Relaxed structures: Sc5In2AlN8

One point defect at a time was put into Sc5In2AlN8: Sc-on-In antisite (site 2 of 2); H interstitial. The perfect cell has 32 atoms. Its lattice was held, and the atoms relaxed.

Sc5In2AlN8 (P2/m), relaxed in r2SCAN:
{"group": "P2/m", "cell": {"a": 5.519, "b": 3.19, "c": 10.455, "beta": 100.22}, "sites": [["Al", "1b", 0, 0.5, 0], ["In", "1d", 0.5, 0, 0], ["In", "1h", 0.5, 0.5, 0.5], ["N", "2m", 0.1141, 0, 0.883], ["N", "2m", 0.3711, 0, 0.6337], ["N", "2n", 0.1121, 0.5, 0.3715], ["N", "2n", 0.3532, 0.5, 0.1233], ["Sc", "1c", 0, 0, 0.5], ["Sc", "2m", 0.2444, 0, 0.2444], ["Sc", "2n", 0.2499, 0.5, 0.7547]]}

Sc5In2AlN8 (P2/m), relaxed in PBEsol:
{"group": "P2/m", "cell": {"a": 5.495, "b": 3.177, "c": 10.394, "beta": 100.22}, "sites": [["Al", "1b", 0, 0.5, 0], ["In", "1d", 0.5, 0, 0], ["In", "1h", 0.5, 0.5, 0.5], ["N", "2m", 0.1136, 0, 0.8826], ["N", "2m", 0.3705, 0, 0.6344], ["N", "2n", 0.1108, 0.5, 0.3713], ["N", "2n", 0.3533, 0.5, 0.1244], ["Sc", "1c", 0, 0, 0.5], ["Sc", "2m", 0.2448, 0, 0.245], ["Sc", "2n", 0.2503, 0.5, 0.7551]]}

Sc5In2AlN8 (P2/m), relaxed in r2SCAN+D3(BJ)-ATM:
{"group": "P2/m", "cell": {"a": 5.505, "b": 3.182, "c": 10.429, "beta": 100.22}, "sites": [["Al", "1b", 0, 0.5, 0], ["In", "1d", 0.5, 0, 0], ["In", "1h", 0.5, 0.5, 0.5], ["N", "2m", 0.114, 0, 0.8831], ["N", "2m", 0.3711, 0, 0.6337], ["N", "2n", 0.1122, 0.5, 0.3715], ["N", "2n", 0.3533, 0.5, 0.1233], ["Sc", "1c", 0, 0, 0.5], ["Sc", "2m", 0.2446, 0, 0.2446], ["Sc", "2n", 0.25, 0.5, 0.7549]]}

A neutral Sc-on-In antisite (site 2 of 2) in Sc5In2AlN8 (P2/m), 32-atom cell, relaxed in r2SCAN:
{"group": "C2/m", "cell": {"a": 11.037, "b": 6.38, "c": 10.922, "beta": 109.59}, "sites": [["Al", "4e", 0.25, 0.25, 0], ["In", "2a", 0, 0, 0], ["In", "4f", 0.25, 0.25, 0.5], ["N", "4i", 0.1186, 0, 0.3658], ["N", "4i", 0.1192, 0.5, 0.3677], ["N", "4i", 0.1312, 0.5, 0.8831], ["N", "4i", 0.1358, 0, 0.8848], ["N", "8j", 0.1207, 0.2503, 0.6289], ["N", "8j", 0.1321, 0.2554, 0.1227], ["Sc", "2b", 0, 0.5, 0], ["Sc", "2c", 0, 0, 0.5], ["Sc", "2d", 0, 0.5, 0.5], ["Sc", "4i", 0.2496, 0, 0.2437], ["Sc", "4i", 0.2499, 0.5, 0.2446], ["Sc", "8j", 0.0022, 0.2504, 0.7544]]}

A neutral Sc-on-In antisite (site 2 of 2) in Sc5In2AlN8 (P2/m), 32-atom cell, relaxed in PBEsol:
{"group": "C2/m", "cell": {"a": 10.99, "b": 6.354, "c": 10.861, "beta": 109.65}, "sites": [["Al", "4e", 0.25, 0.25, 0], ["In", "2a", 0, 0, 0], ["In", "4f", 0.25, 0.25, 0.5], ["N", "4i", 0.118, 0, 0.365], ["N", "4i", 0.1185, 0.5, 0.3671], ["N", "4i", 0.1308, 0.5, 0.8828], ["N", "4i", 0.1359, 0, 0.8845], ["N", "8j", 0.1202, 0.2504, 0.6292], ["N", "8j", 0.1322, 0.2562, 0.1236], ["Sc", "2b", 0, 0.5, 0], ["Sc", "2c", 0, 0, 0.5], ["Sc", "2d", 0, 0.5, 0.5], ["Sc", "4i", 0.2496, 0, 0.2441], ["Sc", "4i", 0.2499, 0, 0.7548], ["Sc", "8j", 0.0022, 0.2505, 0.7546]]}

A neutral Sc-on-In antisite (site 2 of 2) in Sc5In2AlN8 (P2/m), 32-atom cell, relaxed in r2SCAN+D3(BJ)-ATM:
{"group": "C2/m", "cell": {"a": 11.01, "b": 6.364, "c": 10.895, "beta": 109.6}, "sites": [["Al", "4e", 0.25, 0.25, 0], ["In", "2a", 0, 0, 0], ["In", "4f", 0.25, 0.25, 0.5], ["N", "4i", 0.1186, 0, 0.3658], ["N", "4i", 0.1191, 0.5, 0.3677], ["N", "4i", 0.1313, 0.5, 0.8832], ["N", "4i", 0.1359, 0, 0.8848], ["N", "8j", 0.1207, 0.2503, 0.6289], ["N", "8j", 0.1321, 0.2554, 0.1227], ["Sc", "2b", 0, 0.5, 0], ["Sc", "2c", 0, 0, 0.5], ["Sc", "2d", 0, 0.5, 0.5], ["Sc", "4i", 0.2496, 0, 0.2438], ["Sc", "4i", 0.2499, 0.5, 0.2447], ["Sc", "8j", 0.0023, 0.2504, 0.7545]]}

A neutral H interstitial in Sc5In2AlN8 (P2/m), 32-atom cell, relaxed in r2SCAN:
33
Lattice="-5.5185 3.1899 0.0043 -5.5185 -3.1899 0.0043 3.6708 0 10.2862" pbc="T T T"
Al -5.568 -1.838 0.043
Al -5.568 1.81 0.043
N -6.338 -0.014 1.123
N -3.829 -1.623 1.189
N -0.863 -0.014 1.183
N -3.829 1.596 1.189
Sc -7.362 -1.607 2.514
Sc -4.64 -0.014 2.467
Sc -7.362 1.579 2.514
Sc -4.606 3.176 2.543
N -8.249 -0.014 3.73
N -2.734 -0.014 3.72
N -5.58 -1.608 3.776
N -5.58 1.58 3.776
In -3.69 -1.607 5.094
Sc -6.451 -0.014 5.092
Sc -0.931 -0.014 5.099
In -3.69 1.58 5.094
N -1.799 -1.61 6.419
N -1.799 1.582 6.419
N -4.642 -0.014 6.477
N 0.866 -0.014 6.475
Sc -5.536 -1.587 7.685
Sc -2.772 -0.014 7.667
Sc -5.536 1.559 7.685
Sc -2.759 3.176 7.695
N -0.932 -0.014 8.929
N -3.543 -1.618 9.007
N -3.543 1.591 9.007
N -6.547 -0.014 9.083
H -1.552 -0.014 9.753
In -4.572 -0.014 10.241
In 0.889 -0.014 10.251

A neutral H interstitial in Sc5In2AlN8 (P2/m), 32-atom cell, relaxed in PBEsol:
33
Lattice="-5.4951 3.1771 0.0031 -5.4951 -3.1771 0.0031 3.6574 0 10.2271" pbc="T T T"
Al -5.539 -1.826 0.037
Al -5.539 1.798 0.037
N -6.294 -0.014 1.103
N -3.806 -1.619 1.194
N -0.858 -0.014 1.186
N -3.806 1.592 1.194
Sc -4.614 -0.014 2.461
Sc -7.33 1.575 2.492
Sc -1.834 1.575 2.489
Sc -4.583 3.163 2.531
N -5.561 -1.6 3.749
N -8.205 -0.014 3.699
N -2.713 -0.014 3.689
N -5.561 1.572 3.749
In -3.673 -1.601 5.063
Sc -6.422 -0.014 5.06
Sc -0.925 -0.014 5.069
In -3.673 1.574 5.063
N -1.784 -1.602 6.383
N -4.629 -0.014 6.444
N 0.857 -0.014 6.444
N -1.784 1.575 6.383
Sc -5.512 -1.581 7.645
Sc -2.761 -0.014 7.613
Sc -5.512 1.554 7.645
Sc -2.748 3.163 7.64
N -3.528 -1.613 8.939
N -0.944 -0.014 8.887
N -3.528 1.586 8.939
N -6.515 -0.014 9.017
H -1.573 -0.014 9.728
In -4.547 -0.014 10.179
In 0.886 -0.014 10.19

A neutral H interstitial in Sc5In2AlN8 (P2/m), 32-atom cell, relaxed in r2SCAN+D3(BJ)-ATM:
33
Lattice="-5.5051 3.182 0.004 -5.5051 -3.182 0.004 3.6625 0 10.2605" pbc="T T T"
Al -5.553 -1.83 0.041
Al -5.553 1.803 0.041
N -6.32 -0.014 1.116
N -3.817 -1.62 1.186
N -0.86 -0.014 1.18
N -3.817 1.592 1.186
Sc -7.344 -1.603 2.504
Sc -4.627 -0.014 2.462
Sc -7.344 1.575 2.504
Sc -4.594 3.168 2.536
N -8.228 -0.014 3.72
N -2.727 -0.014 3.71
N -5.566 -1.603 3.765
N -5.566 1.576 3.765
In -3.681 -1.603 5.081
Sc -6.435 -0.014 5.079
Sc -0.928 -0.014 5.086
In -3.681 1.576 5.081
N -1.794 -1.606 6.403
N -1.794 1.578 6.403
N -4.631 -0.014 6.46
N 0.864 -0.014 6.459
Sc -2.765 -0.014 7.646
Sc -5.522 -1.583 7.668
Sc -5.522 1.555 7.668
Sc -2.752 3.168 7.674
N -0.934 -0.014 8.912
N -3.535 -1.615 8.982
N -3.535 1.587 8.982
N -6.53 -0.014 9.058
H -1.553 -0.014 9.737
In -4.561 -0.014 10.215
In 0.888 -0.014 10.225
